Crystal record: HoEuGa6 (P63/mmc)

The starting structure is that of HoGa3 (P63/mmc), with the Ho on one of its sites replaced by Eu.

Method
VASP relaxed the atoms and the lattice in PBE+U, with PBE PAW potentials (Ga_d, Eu, Ho_3), a 520 eV cutoff, Gaussian smearing of 0.1 eV, U = 6 eV on Eu f and 5×5×3 k-points along the computed cell's own vectors. The spins are collinear and spin–orbit coupling is left out, so no moment has an orbital part. An atom's moment is the part within a sphere round it, so the atoms' moments needn't add up to the cell's. In a test, a search of spin orders like the one below ended with antiparallel spins for three in four known antiferromagnets, and with parallel ones for seven in eight ferromagnets.

Computing times, on virtual CPUs of a shared Intel Xeon server
Method | k-points | Work | Runs | Total CPU time
PBE+U (VASP) | 5×5×3 | 1 cell of 16 atoms, relaxed | 4 | 3.7 h
A total includes any relaxation, mostly from another method's geometry, and further runs for band edges, spin states, other properties or references, whose cells and meshes can differ.

The 4f electrons of Ho are frozen in the core, as in Ho³⁺, so no computed moment includes theirs. By Hund's rules the free ion has 10 μB, from spin and orbit together, and a crystal's field can lower that. The PBE+U formation energy is against the pure elements, each relaxed by the same method, and has no fitted corrections. In a test on known compounds, such values lay typically 0.05 eV per atom from measured enthalpies, and over 0.18 in one case of ten. It doesn't show whether the crystal is stable against other compounds.

Structure
The crystal is hexagonal, P63/mmc (No. 194), with a = 6.192 Å, c = 9.786 Å. These and the sites are of the conventional cell, and the computed one has 16 atoms.

Element | Site | Position | Spin moment in PBE+U, without the 4f electrons of Ho (μB)
Ga | 6g | 0, 1/2, 0 | 0.00
Ga | 6h | 0.3648, 0.1824, 1/4 | 0.00
Eu | 2c | 1/3, 2/3, 1/4 | 6.66
Ho | 2a | 0, 0, 0 | −0.03

Results
Net spin moment of the 16-atom cell, without the 4f electrons of Ho: PBE+U gives 13.98 μB
Formation energy: PBE+U gives −0.402 eV/atom
Volume: PBE+U gives 20.31 Å³ per atom

In PBE+U the state given has parallel spins, and no gap or one of under 0.1 eV. Its spins started with sizes of 7 μB on Eu. The crystal was first relaxed from a start with parallel spins, and one other pattern of signs was then tried at that geometry. The first state is the one given. The other had antiparallel spins that cancel, and lay 1 meV per atom of Eu above it. So small a difference leaves the true order open. The relaxation kept the symmetry of the atoms and their starting spins. Any distortions of under 0.02 Å were then averaged out.